Relaxed structures: ZrCoNi6

In ZrCoNi6, every Co atom was replaced by Al, Mn, Fe or Ga. Each began in the structure of ZrCoNi6, and the atoms and the lattice relaxed within its symmetry.

ZrCoNi6 (P4/mmm), spin-polarized, relaxed in r2SCAN+rVV10:
{"group": "P4/mmm", "cell": {"a": 5.105, "c": 3.58}, "sites": [["Co", "1c", 0.5, 0.5, 0], ["Ni", "2f", 0, 0.5, 0], ["Ni", "4k", 0.2626, 0.2626, 0.5], ["Zr", "1a", 0, 0, 0]]}

ZrCoNi6 (P4/mmm), spin-polarized, relaxed in HSE06:
{"group": "P4/mmm", "cell": {"a": 5.139, "c": 3.654}, "sites": [["Co", "1c", 0.5, 0.5, 0], ["Ni", "2f", 0, 0.5, 0], ["Ni", "4k", 0.2578, 0.2578, 0.5], ["Zr", "1a", 0, 0, 0]]}

ZrCoNi6 (P4/mmm), spin-polarized, relaxed in HISS:
{"group": "P4/mmm", "cell": {"a": 5.276, "c": 3.518}, "sites": [["Co", "1c", 0.5, 0.5, 0], ["Ni", "2f", 0, 0.5, 0], ["Ni", "4k", 0.2567, 0.2567, 0.5], ["Zr", "1a", 0, 0, 0]]}

ZrAlNi6 (P4/mmm), relaxed in PBEsol:
{"group": "P4/mmm", "cell": {"a": 5.109, "c": 3.605}, "sites": [["Al", "1c", 0.5, 0.5, 0], ["Ni", "2f", 0, 0.5, 0], ["Ni", "4k", 0.2586, 0.2586, 0.5], ["Zr", "1a", 0, 0, 0]]}

ZrAlNi6 (P4/mmm), relaxed in r2SCAN+rVV10:
{"group": "P4/mmm", "cell": {"a": 5.107, "c": 3.61}, "sites": [["Al", "1c", 0.5, 0.5, 0], ["Ni", "2f", 0, 0.5, 0], ["Ni", "4k", 0.2592, 0.2592, 0.5], ["Zr", "1a", 0, 0, 0]]}

ZrAlNi6 (P4/mmm), relaxed in HISS:
{"group": "P4/mmm", "cell": {"a": 5.106, "c": 3.586}, "sites": [["Al", "1c", 0.5, 0.5, 0], ["Ni", "2f", 0, 0.5, 0], ["Ni", "4k", 0.2591, 0.2591, 0.5], ["Zr", "1a", 0, 0, 0]]}

ZrMnNi6 (P4/mmm), spin-polarized, relaxed in PBEsol:
{"group": "P4/mmm", "cell": {"a": 5.1, "c": 3.605}, "sites": [["Mn", "1c", 0.5, 0.5, 0], ["Ni", "2f", 0, 0.5, 0], ["Ni", "4k", 0.26, 0.26, 0.5], ["Zr", "1a", 0, 0, 0]]}

ZrMnNi6 (P4/mmm), spin-polarized, relaxed in r2SCAN+rVV10:
{"group": "P4/mmm", "cell": {"a": 5.127, "c": 3.623}, "sites": [["Mn", "1c", 0.5, 0.5, 0], ["Ni", "2f", 0, 0.5, 0], ["Ni", "4k", 0.2586, 0.2586, 0.5], ["Zr", "1a", 0, 0, 0]]}

ZrFeNi6 (P4/mmm), spin-polarized, relaxed in PBEsol:
{"group": "P4/mmm", "cell": {"a": 5.111, "c": 3.565}, "sites": [["Fe", "1c", 0.5, 0.5, 0], ["Ni", "2f", 0, 0.5, 0], ["Ni", "4k", 0.2622, 0.2622, 0.5], ["Zr", "1a", 0, 0, 0]]}

ZrFeNi6 (P4/mmm), spin-polarized, relaxed in r2SCAN+rVV10:
{"group": "P4/mmm", "cell": {"a": 5.119, "c": 3.582}, "sites": [["Fe", "1c", 0.5, 0.5, 0], ["Ni", "2f", 0, 0.5, 0], ["Ni", "4k", 0.2614, 0.2614, 0.5], ["Zr", "1a", 0, 0, 0]]}

ZrFeNi6 (P4/mmm), spin-polarized, relaxed in HISS (doubtful):
{"group": "P4/mmm", "cell": {"a": 5.306, "c": 3.5}, "sites": [["Fe", "1c", 0.5, 0.5, 0], ["Ni", "2f", 0, 0.5, 0], ["Ni", "4k", 0.2609, 0.2609, 0.5], ["Zr", "1a", 0, 0, 0]]}

ZrGaNi6 (P4/mmm), relaxed in PBEsol:
{"group": "P4/mmm", "cell": {"a": 5.126, "c": 3.595}, "sites": [["Ga", "1c", 0.5, 0.5, 0], ["Ni", "2f", 0, 0.5, 0], ["Ni", "4k", 0.2581, 0.2581, 0.5], ["Zr", "1a", 0, 0, 0]]}

ZrGaNi6 (P4/mmm), relaxed in r2SCAN+rVV10:
{"group": "P4/mmm", "cell": {"a": 5.123, "c": 3.601}, "sites": [["Ga", "1c", 0.5, 0.5, 0], ["Ni", "2f", 0, 0.5, 0], ["Ni", "4k", 0.2588, 0.2588, 0.5], ["Zr", "1a", 0, 0, 0]]}

ZrGaNi6 (P4/mmm), relaxed in HSE06:
{"group": "P4/mmm", "cell": {"a": 5.147, "c": 3.599}, "sites": [["Ga", "1c", 0.5, 0.5, 0], ["Ni", "2f", 0, 0.5, 0], ["Ni", "4k", 0.258, 0.258, 0.5], ["Zr", "1a", 0, 0, 0]]}

ZrGaNi6 (P4/mmm), relaxed in HISS:
{"group": "P4/mmm", "cell": {"a": 5.121, "c": 3.586}, "sites": [["Ga", "1c", 0.5, 0.5, 0], ["Ni", "2f", 0, 0.5, 0], ["Ni", "4k", 0.2583, 0.2583, 0.5], ["Zr", "1a", 0, 0, 0]]}

ZrAlNi6 (P4/mmm), held on the lattice of ZrCoNi6, relaxed in r2SCAN:
{"group": "P4/mmm", "cell": {"a": 5.124, "c": 3.591}, "sites": [["Al", "1c", 0.5, 0.5, 0], ["Ni", "2f", 0, 0.5, 0], ["Ni", "4k", 0.2594, 0.2594, 0.5], ["Zr", "1a", 0, 0, 0]]}

ZrAlNi6 (P4/mmm), held on the lattice of ZrCoNi6, relaxed in PBEsol:
{"group": "P4/mmm", "cell": {"a": 5.093, "c": 3.565}, "sites": [["Al", "1c", 0.5, 0.5, 0], ["Ni", "2f", 0, 0.5, 0], ["Ni", "4k", 0.2587, 0.2587, 0.5], ["Zr", "1a", 0, 0, 0]]}

ZrAlNi6 (P4/mmm), held on the lattice of ZrCoNi6, relaxed in r2SCAN+rVV10:
{"group": "P4/mmm", "cell": {"a": 5.105, "c": 3.58}, "sites": [["Al", "1c", 0.5, 0.5, 0], ["Ni", "2f", 0, 0.5, 0], ["Ni", "4k", 0.2593, 0.2593, 0.5], ["Zr", "1a", 0, 0, 0]]}

ZrAlNi6 (P4/mmm), held on the lattice of ZrCoNi6, relaxed in HISS:
{"group": "P4/mmm", "cell": {"a": 5.275, "c": 3.52}, "sites": [["Al", "1c", 0.5, 0.5, 0], ["Ni", "2f", 0, 0.5, 0], ["Ni", "4k", 0.2599, 0.2599, 0.5], ["Zr", "1a", 0, 0, 0]]}
